Computed properties of W2Nb4C5Si (P3m1)

This crystal was modelled from W2Mo4C5Si (P3m1; itself made from MoC by substitution) by replacing Mo by Nb.

How was it computed?
Our DFT code relaxed the cell in r2SCAN, with our DFT code's soft PAW datasets, plane waves to 500 eV, Gaussian smearing of 0.1 eV. A copy was also relaxed with PBEsol (our DFT code).

Computing times, on virtual CPUs of a shared AMD EPYC server
Method | k-points | One run
r2SCAN (our DFT code) | 12×12×2 | 78 s on 1 CPU
PBEsol (our DFT code) | 12×12×2 | 40 s on 1 CPU
OFR2 (VASP) | 12×12×2 | not given
r2SCAN+SOC (our DFT code) | 12×12×2 | 2.4 min on 1 CPU
HSE06 (our DFT code) | 11×11×2 | 67 s on 6 CPUs
One run is the wall time to compute the 12-atom cell from scratch, at fixed geometry with those k-points, plus any analysis of its bands, orbitals and charges, which differs between methods.

The formation energy's elemental references include diamond-cubic C. The resistivity is only the part that phonons cause in a perfect, ordered crystal, by the Boltzmann equation with harmonic phonons and no thermal expansion. In tests, half of 74 compounds measured 1.1 to 2 times r2SCAN's value, or 1.2 to 2.1 times PBEsol's, in part from their defects. A quarter measured more, carbides often several times as much, and a few about a third less than was computed. Spin-orbit coupling is left out, and can matter with W: in tests with Ta, W, Re, Ir and Pt, leaving it out put the resistivity 4 to 36% low. With a mean free path under about 3 nm a real metal's resistivity begins to saturate. That is left out, and may be why PBEsol puts titanium's and vanadium's about 25% high. Vanadium's is 60% high in r2SCAN, which makes its coupling too strong. The mean over directions is the inverse of the mean conductivity, and is near a polycrystal's value.

Where are the atoms?
The crystal is trigonal (P3m1). Its primitive cell in POSCAR format:
W2Nb4C5Si
1.0
3.0017 0 0
-1.5009 2.5996 0
0 0 18.3231
C Si Nb W
5 1 4 2
Direct
0.3333 0.6667 0.0748
0.3333 0.6667 0.2366
0.3333 0.6667 0.6051
0.3333 0.6667 0.7546
0.3333 0.6667 0.9153
0.3333 0.6667 0.4136
0 0 0.9944
0 0 0.1508
0 0 0.5267
0 0 0.8381
0 0 0.308
0 0 0.6819

What does the calculation predict?
Formation energy (eV/atom): r2SCAN gives −0.231, PBEsol gives −0.230
Volume per atom (Å³): r2SCAN gives 11.91, PBEsol gives 11.70
Resistivity from phonons at 300 K (mean over directions), in μΩ cm: r2SCAN gives 79.5, PBEsol gives 59.0
Bulk modulus (GPa): PBEsol gives 287

It has no band gap in r2SCAN, and the states at the Fermi level are mainly Nb d and W d. It has none in HSE06 either.

What is known of its stability?
At 0 K, r2SCAN finds no imaginary vibration in a supercell of 600 atoms.